Relaxed structures: SrNi4P2

The outermost plane of Sr on both faces of a (001) film of SrNi4P2 was replaced by Ca, Zr or Ba. The film has 35 atoms in its cell. They relaxed, at the in-plane lattice that an earlier step gave it.

A (001) film of SrNi4P2, about 9 Å thick (on the ordered crystal's own axes), relaxed in PBEsol:
35
Lattice="7.2645 0 0 0 7.2645 0 0 0 19.9974" pbc="T T F"
Sr 0 0 5.972
P 2.015 2.015 6.518
P 5.249 5.249 6.518
Ni 4.108 1.205 6.742
Ni 6.059 3.156 6.742
Ni 1.205 4.108 6.742
Ni 3.156 6.059 6.742
P 5.683 1.581 8.189
P 1.581 5.683 8.189
Ni 2.363 0.574 8.276
Ni 0.574 2.363 8.276
Sr 3.632 3.632 8.263
Ni 6.69 4.901 8.276
Ni 4.901 6.69 8.276
Sr 0 0 9.999
Ni 4.238 1.154 9.999
P 1.99 1.99 9.999
Ni 6.11 3.026 9.999
Ni 1.154 4.238 9.999
P 5.275 5.275 9.999
Ni 3.026 6.11 9.999
Ni 2.363 0.574 11.721
Ni 0.574 2.363 11.721
Sr 3.632 3.632 11.734
Ni 6.69 4.901 11.721
Ni 4.901 6.69 11.721
P 5.683 1.581 11.808
P 1.581 5.683 11.808
Ni 4.108 1.205 13.255
Ni 6.059 3.156 13.255
Ni 1.205 4.108 13.255
Ni 3.156 6.059 13.255
P 2.015 2.015 13.479
P 5.249 5.249 13.479
Sr 0 0 14.025

A (001) film of SrNi4P2, about 9 Å thick (on the ordered crystal's own axes), relaxed in r2SCAN:
35
Lattice="7.2645 0 0 0 7.2645 0 0 0 19.9974" pbc="T T F"
Sr 0 0 5.877
P 2.016 2.016 6.475
P 5.249 5.249 6.475
Ni 4.106 1.202 6.714
Ni 6.063 3.158 6.714
Ni 1.202 4.106 6.714
Ni 3.158 6.063 6.714
P 5.687 1.578 8.155
Sr 3.632 3.632 8.244
P 1.578 5.687 8.155
Ni 2.363 0.574 8.255
Ni 0.574 2.363 8.255
Ni 6.691 4.902 8.255
Ni 4.902 6.691 8.255
Sr 0 0 9.999
Ni 4.241 1.145 9.999
P 1.989 1.989 9.999
Ni 6.119 3.023 9.999
Ni 1.145 4.241 9.999
P 5.276 5.276 9.999
Ni 3.023 6.119 9.999
Ni 2.363 0.574 11.742
Ni 0.574 2.363 11.742
Ni 6.691 4.902 11.742
Ni 4.902 6.691 11.742
P 5.687 1.578 11.842
Sr 3.632 3.632 11.754
P 1.578 5.687 11.842
Ni 4.106 1.202 13.283
Ni 6.063 3.158 13.283
Ni 1.202 4.106 13.283
Ni 3.158 6.063 13.283
P 2.016 2.016 13.522
P 5.249 5.249 13.522
Sr 0 0 14.12

A (001) film of SrNi4P2, about 9 Å thick (on the ordered crystal's own axes), with Ca for the outermost Sr, relaxed in PBEsol:
35
Lattice="7.2645 0 0 0 7.2645 0 0 0 21.0531" pbc="T T F"
Ca 0 0 6.757
P 1.972 1.972 7.039
P 5.292 5.292 7.039
Ni 4.108 1.192 7.269
Ni 6.073 3.157 7.269
Ni 1.192 4.108 7.269
Ni 3.157 6.073 7.269
P 5.676 1.588 8.72
Sr 3.632 3.632 8.749
P 1.588 5.676 8.72
Ni 2.363 0.572 8.813
Ni 0.572 2.363 8.813
Ni 6.692 4.901 8.813
Ni 4.901 6.692 8.813
Sr 0 0 10.527
Ni 4.234 1.164 10.527
P 2.002 2.002 10.527
Ni 6.101 3.031 10.527
Ni 1.164 4.234 10.527
P 5.263 5.263 10.527
Ni 3.031 6.101 10.527
Ni 2.363 0.572 12.24
Ni 0.572 2.363 12.24
Ni 6.692 4.901 12.24
Ni 4.901 6.692 12.24
P 5.676 1.588 12.333
Sr 3.632 3.632 12.304
P 1.588 5.676 12.333
Ni 4.108 1.192 13.785
Ni 6.073 3.157 13.785
Ni 1.192 4.108 13.785
Ni 3.157 6.073 13.785
P 1.972 1.972 14.014
P 5.292 5.292 14.014
Ca 0 0 14.296

A (001) film of SrNi4P2, about 9 Å thick (on the ordered crystal's own axes), with Ca for the outermost Sr, relaxed in r2SCAN:
35
Lattice="7.2645 0 0 0 7.2645 0 0 0 21.0531" pbc="T T F"
Ca 0 0 6.685
P 1.971 1.971 6.997
P 5.293 5.293 6.997
Ni 4.107 1.187 7.24
Ni 6.078 3.157 7.24
Ni 1.187 4.107 7.24
Ni 3.157 6.078 7.24
P 5.68 1.585 8.686
Sr 3.632 3.632 8.727
P 1.585 5.68 8.686
Ni 2.363 0.573 8.794
Ni 0.573 2.363 8.794
Ni 6.692 4.901 8.794
Ni 4.901 6.692 8.794
Sr 0 0 10.527
Ni 4.236 1.156 10.527
P 2.001 2.001 10.527
Ni 6.109 3.029 10.527
Ni 1.156 4.236 10.527
P 5.264 5.264 10.527
Ni 3.029 6.109 10.527
Ni 2.363 0.573 12.259
Ni 0.573 2.363 12.259
Sr 3.632 3.632 12.326
Ni 6.692 4.901 12.259
Ni 4.901 6.692 12.259
P 5.68 1.585 12.367
P 1.585 5.68 12.367
Ni 4.107 1.187 13.813
Ni 6.078 3.157 13.813
Ni 1.187 4.107 13.813
Ni 3.157 6.078 13.813
P 1.971 1.971 14.056
P 5.293 5.293 14.056
Ca 0 0 14.368

A (001) film of SrNi4P2, about 9 Å thick (on the ordered crystal's own axes), with Zr for the outermost Sr, relaxed in PBEsol:
35
Lattice="7.2645 0 0 0 7.2645 0 0 0 21.0531" pbc="T T F"
P 1.861 1.861 7.005
P 5.404 5.404 7.005
Zr 0 0 7.232
Ni 4.168 1.124 7.225
Ni 6.14 3.096 7.225
Ni 1.124 4.168 7.225
Ni 3.096 6.14 7.225
Sr 3.632 3.632 8.599
P 5.695 1.569 8.709
P 1.569 5.695 8.709
Ni 2.407 0.613 8.84
Ni 0.613 2.407 8.84
Ni 6.652 4.857 8.84
Ni 4.857 6.652 8.84
Sr 0 0 10.527
Ni 4.25 1.183 10.527
P 2.048 2.048 10.527
Ni 6.081 3.014 10.527
Ni 1.183 4.25 10.527
P 5.217 5.217 10.527
Ni 3.014 6.081 10.527
Ni 2.407 0.613 12.214
Ni 0.613 2.407 12.214
Ni 6.652 4.857 12.214
Ni 4.857 6.652 12.214
P 5.695 1.569 12.344
P 1.569 5.695 12.344
Sr 3.632 3.632 12.454
Zr 0 0 13.821
Ni 4.168 1.124 13.828
Ni 6.14 3.096 13.828
Ni 1.124 4.168 13.828
Ni 3.096 6.14 13.828
P 1.861 1.861 14.048
P 5.404 5.404 14.048

A (001) film of SrNi4P2, about 9 Å thick (on the ordered crystal's own axes), with Zr for the outermost Sr, relaxed in r2SCAN:
35
Lattice="7.2645 0 0 0 7.2645 0 0 0 21.0531" pbc="T T F"
P 1.858 1.858 6.967
P 5.407 5.407 6.967
Zr 0 0 7.192
Ni 4.173 1.116 7.193
Ni 6.148 3.091 7.193
Ni 1.116 4.173 7.193
Ni 3.091 6.148 7.193
Sr 3.632 3.632 8.571
P 5.697 1.568 8.68
P 1.568 5.697 8.68
Ni 2.41 0.616 8.824
Ni 0.616 2.41 8.824
Ni 6.649 4.854 8.824
Ni 4.854 6.649 8.824
Sr 0 0 10.527
Ni 4.251 1.177 10.527
P 2.049 2.049 10.527
Ni 6.088 3.014 10.527
Ni 1.177 4.251 10.527
P 5.215 5.215 10.527
Ni 3.014 6.088 10.527
Ni 2.41 0.616 12.229
Ni 0.616 2.41 12.229
Ni 6.649 4.854 12.229
Ni 4.854 6.649 12.229
P 5.697 1.568 12.373
P 1.568 5.697 12.373
Sr 3.632 3.632 12.482
Zr 0 0 13.861
Ni 4.173 1.116 13.86
Ni 6.148 3.091 13.86
Ni 1.116 4.173 13.86
Ni 3.091 6.148 13.86
P 1.858 1.858 14.086
P 5.407 5.407 14.086

A (001) film of SrNi4P2, about 9 Å thick (on the ordered crystal's own axes), with Ba for the outermost Sr, relaxed in PBEsol:
35
Lattice="7.2645 0 0 0 7.2645 0 0 0 21.0531" pbc="T T F"
Ba 0 0 6.239
P 2.039 2.039 7.058
P 5.226 5.226 7.058
Ni 4.104 1.214 7.271
Ni 6.05 3.16 7.271
Ni 1.214 4.104 7.271
Ni 3.16 6.05 7.271
P 5.689 1.575 8.713
P 1.575 5.689 8.713
Ni 2.361 0.573 8.798
Ni 0.573 2.361 8.798
Sr 3.632 3.632 8.82
Ni 6.691 4.903 8.798
Ni 4.903 6.691 8.798
Sr 0 0 10.527
Ni 4.24 1.15 10.527
P 1.981 1.981 10.527
Ni 6.115 3.025 10.527
Ni 1.15 4.24 10.527
P 5.283 5.283 10.527
Ni 3.025 6.115 10.527
Sr 3.632 3.632 12.233
Ni 2.361 0.573 12.255
P 5.689 1.575 12.34
Ni 0.573 2.361 12.255
Ni 6.691 4.903 12.255
P 1.575 5.689 12.34
Ni 4.903 6.691 12.255
Ni 4.104 1.214 13.782
Ni 6.05 3.16 13.782
Ni 1.214 4.104 13.782
Ni 3.16 6.05 13.782
P 2.039 2.039 13.995
P 5.226 5.226 13.995
Ba 0 0 14.814

A (001) film of SrNi4P2, about 9 Å thick (on the ordered crystal's own axes), with Ba for the outermost Sr, relaxed in r2SCAN:
35
Lattice="7.2645 0 0 0 7.2645 0 0 0 21.0531" pbc="T T F"
Ba 0 0 6.113
P 2.038 2.038 7.015
P 5.226 5.226 7.015
Ni 4.102 1.211 7.243
Ni 6.054 3.163 7.243
Ni 1.211 4.102 7.243
Ni 3.163 6.054 7.243
P 5.692 1.572 8.678
P 1.572 5.692 8.678
Ni 2.36 0.572 8.777
Ni 0.572 2.36 8.777
Sr 3.632 3.632 8.8
Ni 6.692 4.905 8.777
Ni 4.905 6.692 8.777
Sr 0 0 10.527
Ni 4.242 1.141 10.527
P 1.981 1.981 10.527
Ni 6.124 3.023 10.527
Ni 1.141 4.242 10.527
P 5.284 5.284 10.527
Ni 3.023 6.124 10.527
Ni 2.36 0.572 12.277
Ni 0.572 2.36 12.277
Sr 3.632 3.632 12.253
Ni 6.692 4.905 12.277
Ni 4.905 6.692 12.277
P 5.692 1.572 12.375
P 1.572 5.692 12.375
Ni 4.102 1.211 13.81
Ni 6.054 3.163 13.81
Ni 1.211 4.102 13.81
Ni 3.163 6.054 13.81
P 2.038 2.038 14.038
P 5.226 5.226 14.038
Ba 0 0 14.94
